BaSrZn2In2 (P-3m1)

BaSrZn2In2 was built from BaSrZn2Sn2 (P-3m1) by replacing Sn by In.

Method
Structure relaxed by r2SCAN in a DFT program. Relaxed separately: the hybrid HSE06, PBEsol and the machine-learned potential PET-OMat-S.

Computing times, on virtual CPUs of a shared AMD EPYC server
Method | k-points | One run
r2SCAN | 9×9×4 | 44 s on 1 CPU
PBEsol | 9×9×4 | 28 s on 1 CPU
r2SCAN+SOC | 9×9×4 | 52 s on 2 CPUs
HSE06 | 7×7×3 | 44 s on 2 CPUs
HSE12 | 7×7×3 | 50 s on 2 CPUs
PET-OMat-S | n/a | under 1 s on 1 CPU
One run is the wall time to compute the 6-atom cell from scratch, at fixed geometry with those k-points, plus any analysis of its bands, orbitals and charges, which differs between methods.

HSE06 tends to make a metal's bands too wide and its moments too large, so a GGA is often nearer to measurement. The density of states is a broadened average over interpolated bands, and can be 20% or more from the value at the Fermi level itself.

Properties
Property | Method and value
Formation energy (eV/atom) | r2SCAN gives −0.426, HSE06 gives −0.378, PBEsol gives −0.343, PET-OMat-S gives −0.345
Volume per atom (Å³) | r2SCAN gives 29.08, HSE06 gives 29.44, PBEsol gives 27.85, PET-OMat-S gives 29.65
Bulk modulus (GPa) | HSE06 gives 34, PBEsol gives 38, PET-OMat-S gives 29
Density of states at E_F (states/eV per atom) | r2SCAN gives 0.42, HSE06 gives 0.33, PBEsol gives 0.49
Shear modulus (GPa) | HSE06 gives 24, PBEsol gives 24, PET-OMat-S gives 16
Debye temperature from elasticity (K) | HSE06 gives 223, PBEsol gives 220, PET-OMat-S gives 182
Highest phonon at Γ (cm⁻¹) | r2SCAN gives 147, HSE06 gives 147, PBEsol gives 152, PET-OMat-S gives 138

It has no band gap in r2SCAN. It has none in HSE06 or HSE12 either.

Stability
At 0 K, r2SCAN finds no imaginary vibration at the zone centre.

Structure
The crystal is trigonal (P-3m1). Its primitive cell in fractional coordinates:
a, b, c = 4.898, 4.898, 8.397 Å; α, β, γ = 90°, 90°, 120°
Zn 0.3333 0.6667 0.2942
Zn 0.6667 0.3333 0.7058
Sr 0 0 0.5
In 0.3333 0.6667 0.7136
In 0.6667 0.3333 0.2864
Ba 0 0 0